Relaxed structures: Ti3W2Al11

The amount of Sn in Ti3W2Al11 was varied, by putting it in place of one Al atom (site 1 of 7) in cells of 32 and 16 atoms. In each cell the atoms and the lattice relaxed.

Sn substituting for Al (site 1 of 7) in Ti3W2Al11 (P4mm), 4.55% Sn, relaxed in PBEsol (VASP):
32
Lattice="-3.8955 0 -3.8389 -3.8955 0 3.8389 3.8955 16.4864 0" pbc="T T T"
Al -3.896 0.031 -1.919
Ti -1.948 2.119 -1.935
Al -3.896 4.138 -1.919
Ti -1.948 6.241 -1.924
Al -3.896 8.238 -1.919
Ti -1.948 10.228 -1.911
Al 0 12.335 -1.919
Al -1.948 14.362 -1.869
Sn -5.843 0.022 0
Al -1.948 0.036 0
W -3.839 2.125 0
W -0.056 2.125 0
Al -5.843 4.135 0
Al -1.948 4.156 0
Al -3.894 6.193 0
Al -0.001 6.193 0
Al -5.843 8.236 0
Al -1.948 8.239 0
Al -3.9 10.252 0
Al 0.004 10.252 0
Al 1.948 12.307 0
Al -1.948 12.356 0
W -4.028 14.4 0
W 0.132 14.4 0
Al -3.896 0.031 1.919
Ti -1.948 2.119 1.935
Al -3.896 4.138 1.919
Ti -1.948 6.241 1.924
Al -3.896 8.238 1.919
Ti -1.948 10.228 1.911
Al 0 12.335 1.919
Al -1.948 14.362 1.869

Sn substituting for Al (site 1 of 7) in Ti3W2Al11 (P4mm), 9.09% Sn, relaxed in PBEsol (VASP):
16
Lattice="3.9313 0 0 0 0 -3.8326 0 16.5858 0" pbc="T T T"
Al 0 0.043 -1.916
Ti 1.966 2.173 -1.916
Al 0 4.188 -1.916
Ti 1.966 6.308 -1.916
Al 0 8.289 -1.916
Ti 1.966 10.271 -1.916
Al 0 12.382 -1.916
Al 1.966 14.349 -1.916
Sn 1.966 0.04 0
W 0 2.201 0
Al 1.966 4.202 0
Al 0 6.24 0
Al 1.966 8.289 0
Al 0 10.307 0
Al 1.966 12.378 0
W 0 14.44 0
